Relaxed structures: Zr6ZnSb2

In Zr6ZnSb2, a fraction x of the Sb atoms was replaced by Bi. Every composition used one cell of 9 atoms with 2 of these sites, and the atoms and the lattice relaxed.

Zr6ZnBiSb (P-6), relaxed in PBEsol (VASP):
{"group": "P-6", "cell": {"a": 7.687, "c": 3.813}, "sites": [["Bi", "1f", "2/3", "1/3", 0.5], ["Sb", "1d", "1/3", "2/3", 0.5], ["Zn", "1a", 0, 0, 0], ["Zr", "3j", 0.0069, 0.6032, 0], ["Zr", "3k", 0.0025, 0.2441, 0.5]]}
